Monoclinic Rb2SnPbAsBi from first principles

Rb2SnPbAsBi was built from Rb2Sn2SbBi (P3m1) by replacing Sb by As, then making a 1 + 1 superlattice of Sn and Pb (0001) planes (on the ordered crystal's own axes), then rearranging the Pb and Sn atoms into a pattern of space group Cm.

VASP relaxed the cell in HSE06, with PBE PAW potentials (As, Rb_sv, Sn_d, Pb_d, Bi_d), a 450 eV cutoff, Gaussian smearing of 0.02 eV, 25% exact exchange screened at 0.2 1/Å, and energies, forces and stresses corrected to twice the k-points along each axis by r2SCAN's change. A copy was also relaxed with r2SCAN (VASP).

Computing times, on virtual CPUs of a shared AMD EPYC server
Method | k-points | One run
HSE06 (VASP) | 2×2×1 | 11 min on 16 CPUs
r2SCAN (VASP) | 3×3×2 | 7.7 min on 16 CPUs
HLE17 (VASP) | 3×3×2 | 8.8 min on 12 CPUs
Hartree-Fock (VASP) | 2×2×1 | 13 min on 16 CPUs
One run is the wall time to compute the 24-atom cell from scratch, at fixed geometry with those k-points, plus any analysis of its bands, orbitals and charges, which differs between methods. Semilocal runs correct the energies, forces and stresses of HSE06 (VASP) for a coarse k-mesh, and a single run's time leaves them out.

Spin-orbit coupling is left out of the properties listed below, though the crystal holds Bi and Pb. The HSE06 k-mesh is coarse, which can put its gap about 0.1 eV off.

Monoclinic, Cm (No. 8), with a = 15.375 Å, b = 8.864 Å, c = 13.507 Å, β = 90.0°
Rb 4b (0.2490, 0.247, 0.0163), 2a (0.0022, 0, 0.0120), 2a (0.4997, 0, 0.0201), 2a (0.8363, 0, 0.4954), 4b (0.0820, 0.245, 0.4914), 2a (0.3332, 0, 0.4865)
Pb 2a (0.6678, 0, 0.2825), 2a (0.6655, 0, 0.8026), 4b (0.4164, 0.246, 0.8029)
Sn 4b (0.4169, 0.253, 0.2794), 2a (0.1653, 0, 0.2798), 2a (0.1680, 0, 0.7992)
As 2a (0.8366, 0, 0.1868), 4b (0.0818, 0.245, 0.1897), 2a (0.3333, 0, 0.1920)
Bi 4b (0.2490, 0.248, 0.6876), 2a (0.0017, 0, 0.6917), 2a (0.5004, 0, 0.6843)

At 0 K, the machine-learned potential PET-OMat-S finds a vibration that is very soft or unstable. In HSE06 another ordering, of space group Pm, lies 3 meV/atom lower.

Method | Band gap (eV) | Formation energy (eV/atom) | Volume per atom (Å³)
HSE06 | 0.26 | −0.323 | 38.35
r2SCAN | 0.13 | −0.394 | 38.27

The HSE06 gap is so narrow that the bands may be crossed or inverted. G0W0@r2SCAN in the program VASP has no result, as it failed a test of convergence.